Relaxed structures: RuNiAl2

In RuNiAl2, every Ni atom was replaced by Co, Cu or Pd. Each began in the structure of RuNiAl2, and the atoms and the lattice relaxed within its symmetry.

RuPdAl2 (P4/mmm), held on the lattice of RuNiAl2, relaxed in LDA (VASP):
{"group": "P4/mmm", "cell": {"a": 2.952, "c": 5.627}, "sites": [["Al", "2g", 0, 0, 0.2626], ["Pd", "1c", 0.5, 0.5, 0], ["Ru", "1d", 0.5, 0.5, 0.5]]}
